Crystal record: Pt4ZnAg3 (I4/mmm)

Pt4ZnAg3 was derived from PtZn (P4/mmm) by replacing 75% of the Zn by Ag in an ordered pattern.

Method
PBEsol: plane-wave DFT, gave the structure
PET-MAD-S 1.6: machine-learned potential, relaxed for itself

Computing times, on virtual CPUs of a shared Intel Xeon (Granite Rapids) server
Method | k-points | One run
PBEsol | 8×8×8 | 81 s on 1 CPU
PET-MAD-S 1.6 | n/a | under 1 s on 1 CPU
One run is the wall time to compute the 8-atom cell from scratch, at fixed geometry with those k-points, plus any analysis of its bands, orbitals and charges, which differs between methods.

The density of states is a broadened average over interpolated bands, and can be 20% or more from the value at the Fermi level itself. The orbitals' densities at the program's own Fermi level add up to more than the PBEsol density of states. Two such values in three are over 10% too low, and some by half.

Properties
Property | PBEsol | PET-MAD-S 1.6
Formation energy (eV/atom) | −0.070 | −0.116
Volume per atom (Å³) | 15.34 | 15.72
Bulk modulus (GPa) | 194 | 161
Density of states within 0.4 eV of E_F (states/eV per atom) | 0.60 | n/a
Shear modulus (GPa) | 51 | 49

It has no band gap in PBEsol, and the states at the Fermi level are mainly Pt d.

Stability
At 0 K, PBEsol finds no imaginary vibration at the zone centre.

Structure
The crystal is tetragonal (I4/mmm). Its primitive cell in JSON:
{"lattice_angstrom": [[2.7839, 2.7839, 3.9592], [-2.7839, 2.7839, -3.9592], [-2.7839, 2.7839, 3.9592]], "species": ["Zn", "Ag", "Ag", "Ag", "Pt", "Pt", "Pt", "Pt"], "fractional": [[0.5, 0.0, 0.0], [0.5, 0.5, 0.5], [0.0, 0.0, 0.5], [0.0, 0.5, 0.0], [0.0, 0.0, 0.0], [0.0, 0.5, 0.5], [0.5, 0.0, 0.5], [0.5, 0.5, 0.0]]}